Trigonal MgHfAs2 from first principles

The starting structure is a calculated one from the Alexandria database (agm005120779).

Method
Structure relaxed by r2SCAN in our DFT code. Also run on that structure: r2SCAN-L (VASP). Relaxed separately: PBEsol (our DFT code) and the machine-learned potential PET-OMAD-S.

Computing times, on virtual CPUs of a shared AMD EPYC server
Method | k-points | One run
r2SCAN (our DFT code) | 11×11×11 | 71 s on 1 CPU
r2SCAN (VASP) | 11×11×11 | not given
PBEsol (our DFT code) | 11×11×11 | 46 s on 1 CPU
r2SCAN-L (VASP) | 11×11×11 | not given
r2SCAN+SOC (our DFT code) | 11×11×11 | 90 s on 2 CPUs
HSE06 (our DFT code) | 10×10×10 | 65 s on 8 CPUs
PET-OMAD-S | n/a | under 1 s on 1 CPU
One run is the wall time to compute the 4-atom cell from scratch, at fixed geometry with those k-points, plus any analysis of its bands, orbitals and charges, which differs between methods.

The Fermi velocity is from interpolated bands, which at times puts it 10 to 20% too low. r2SCAN-L is an orbital-free form of r2SCAN, which takes the density's Laplacian in place of the kinetic energy density. The density of states is a broadened average over interpolated bands, and can be 20% or more from the value at the Fermi level itself.

Structure
The crystal is trigonal, R3m (No. 160, hexagonal axes), with a = 3.844 Å, c = 19.580 Å. Its sites are Mg 3a (0, 0, 0.9997); As 3a (0, 0, 0.5820), 3a (0, 0, 0.7562); Hf 3a (0, 0, 0.1695).

Stability
At 0 K, PBEsol finds no imaginary vibration at the zone centre.

Properties
Formation energy (eV/atom): r2SCAN gives −0.868, PBEsol gives −0.717, PET-OMAD-S gives −0.748
Volume per atom (Å³): r2SCAN gives 20.88, PBEsol gives 20.38, PET-OMAD-S gives 20.54
Bulk modulus (GPa): PBEsol gives 82, PET-OMAD-S gives 80
Density of states at E_F (states/eV per atom): r2SCAN gives 0.19, PBEsol gives 0.24, r2SCAN-L gives 0.20
Shear modulus (GPa): PBEsol gives 28, PET-OMAD-S gives 18
Debye temperature from elasticity (K): PBEsol gives 241, PET-OMAD-S gives 194
Highest phonon at Γ (cm⁻¹): PBEsol gives 235, PET-OMAD-S gives 238
Mean Fermi velocity (10⁵ m/s): r2SCAN gives 6.0, PBEsol gives 6.6, r2SCAN-L gives 5.4

It has no band gap in r2SCAN, and the states at the Fermi level are mainly Hf d and As p. It has none in HSE06 either. Local-orbital optB88-vdW in the program CP2K has no result, as it failed a test of convergence.